Relaxed structures: La3RhIn3Si2

One point defect at a time was put into La3RhIn3Si2: Si vacancy; In-on-La antisite. The perfect cell has 27 atoms. Its lattice was held, and the atoms relaxed.

La3RhIn3Si2 (P31m), relaxed in r2SCAN+SOC:
{"group": "P31m", "cell": {"a": 7.469, "c": 4.503}, "sites": [["In", "3c", 0, 0.7613, 0.5], ["La", "3c", 0, 0.406, 0], ["Rh", "1a", 0, 0, 0.0001], ["Si", "2b", "1/3", "2/3", 0.4999]]}

A neutral Si vacancy in La3RhIn3Si2 (P31m), 27-atom cell, relaxed in r2SCAN:
{"group": "R3", "cell": {"a": 12.939, "c": 13.512}, "sites": [["In", "9b", 0.076, 0.252, 0.8315], ["In", "9b", 0.0784, 0.2523, 0.5007], ["In", "9b", 0.0792, 0.2516, 0.1685], ["La", "9b", 0.1961, 0.7308, 0.0019], ["La", "9b", 0.1963, 0.134, 0.9999], ["La", "9b", 0.1975, 0.7289, 0.3306], ["Rh", "9b", 0.0006, 0.3411, 0.6673], ["Si", "3a", 0, 0, 0.1732], ["Si", "3a", 0, 0, 0.8275], ["Si", "9b", 0.0007, 0.6725, 0.8327]]}

A neutral Si vacancy in La3RhIn3Si2 (P31m), 27-atom cell, relaxed in PBEsol:
{"group": "R3", "cell": {"a": 12.771, "c": 13.345}, "sites": [["In", "9b", 0.0771, 0.2518, 0.8317], ["In", "9b", 0.0787, 0.2515, 0.5005], ["In", "9b", 0.0802, 0.2515, 0.1684], ["La", "9b", 0.196, 0.7299, 0.0016], ["La", "9b", 0.1961, 0.1342, 0], ["La", "9b", 0.1971, 0.7279, 0.3309], ["Rh", "9b", 0.0003, 0.3389, 0.6672], ["Si", "3a", 0, 0, 0.1722], ["Si", "3a", 0, 0, 0.8283], ["Si", "9b", 0.0009, 0.672, 0.8328]]}

A neutral Si vacancy in La3RhIn3Si2 (P31m), 27-atom cell, relaxed in r2SCAN+SOC:
{"group": "R3", "cell": {"a": 12.937, "c": 13.509}, "sites": [["In", "9b", 0.076, 0.252, 0.8315], ["In", "9b", 0.0785, 0.2524, 0.5006], ["In", "9b", 0.0792, 0.2515, 0.1686], ["La", "9b", 0.1962, 0.7307, 0.002], ["La", "9b", 0.1962, 0.134, 0], ["La", "9b", 0.1975, 0.7288, 0.3306], ["Rh", "9b", 0.0007, 0.3408, 0.6672], ["Si", "3a", 0, 0, 0.1732], ["Si", "3a", 0, 0, 0.8275], ["Si", "9b", 0.0008, 0.6724, 0.8327]]}

A neutral In-on-La antisite in La3RhIn3Si2 (P31m), 27-atom cell, relaxed in r2SCAN:
27
Lattice="-7.4703 0 -4.5041 3.7352 6.4695 -4.5041 3.7352 -6.4695 -4.5041" pbc="T T T"
In -0.916 -1.525 -11.262
In 1.779 0.03 -11.262
In -0.902 1.563 -11.211
La 1.507 -2.611 -9.059
La -2.36 -3.803 -9.002
La -3.117 -0.056 -9.02
Rh 0.014 -0.024 -8.992
La 4.473 0.142 -9.002
La 1.607 2.671 -9.02
La -2.215 3.836 -8.952
Rh -3.724 6.451 -9.005
Si -0.019 -4.327 -6.851
Si 3.757 -2.147 -6.851
In -0.884 -1.574 -6.772
In 1.805 -0.021 -6.772
In -0.868 1.504 -6.775
Si -3.73 -2.157 -6.69
Si -3.738 2.161 -6.741
Si 3.733 2.152 -6.69
Si -0.002 4.317 -6.741
In 1.489 -2.58 -4.489
Rh 0.085 -0.147 -4.52
La -3.025 0.004 -4.502
La 1.509 2.622 -4.502
In -0.896 1.552 -2.273
In -0.883 -1.552 -2.233
In 1.785 -0.012 -2.233

A neutral In-on-La antisite in La3RhIn3Si2 (P31m), 27-atom cell, relaxed in PBEsol:
27
Lattice="-7.3736 0 -4.4482 3.6868 6.3857 -4.4482 3.6868 -6.3857 -4.4482" pbc="T T T"
In -0.909 -1.517 -11.12
In 1.768 0.029 -11.12
In -0.897 1.553 -11.076
La -2.312 -3.749 -8.892
La 1.492 -2.584 -8.95
La -3.079 -0.053 -8.908
Rh 0.011 -0.018 -8.883
La 4.402 0.127 -8.892
La 1.585 2.64 -8.908
Rh -3.678 6.371 -8.892
La -2.183 3.781 -8.835
Si -0.01 -4.262 -6.761
Si 3.696 -2.122 -6.761
In -0.883 -1.559 -6.693
In 1.791 -0.014 -6.693
In -0.865 1.498 -6.683
Si -3.693 2.13 -6.654
Si 0.002 4.263 -6.654
Si -3.692 -2.129 -6.615
Si 3.69 2.133 -6.615
Rh 0.082 -0.142 -4.463
In 1.482 -2.567 -4.439
La -2.991 0 -4.445
La 1.495 2.59 -4.445
In -0.889 1.54 -2.25
In -0.878 -1.541 -2.201
In 1.773 -0.01 -2.201

A neutral In-on-La antisite in La3RhIn3Si2 (P31m), 27-atom cell, relaxed in r2SCAN+SOC:
27
Lattice="-7.4694 0 -4.5028 3.7347 6.4687 -4.5028 3.7347 -6.4687 -4.5028" pbc="T T T"
In -0.915 -1.526 -11.259
In 1.779 0.03 -11.259
In -0.902 1.563 -11.209
La 1.507 -2.611 -9.056
La -2.359 -3.802 -9
La -3.117 -0.056 -9.018
Rh 0.013 -0.023 -8.99
La 4.472 0.142 -9
La 1.607 2.671 -9.018
Rh -3.724 6.449 -9.003
La -2.214 3.834 -8.949
Si -0.019 -4.326 -6.848
Si 3.756 -2.147 -6.848
In -0.885 -1.574 -6.77
In 1.806 -0.021 -6.77
In -0.868 1.503 -6.772
Si -3.729 -2.157 -6.689
Si -3.738 2.16 -6.739
Si 3.732 2.152 -6.689
Si -0.002 4.317 -6.739
In 1.489 -2.578 -4.488
Rh 0.085 -0.147 -4.519
La -3.026 0.004 -4.501
La 1.509 2.622 -4.501
In -0.896 1.552 -2.273
In -0.883 -1.552 -2.233
In 1.785 -0.011 -2.233
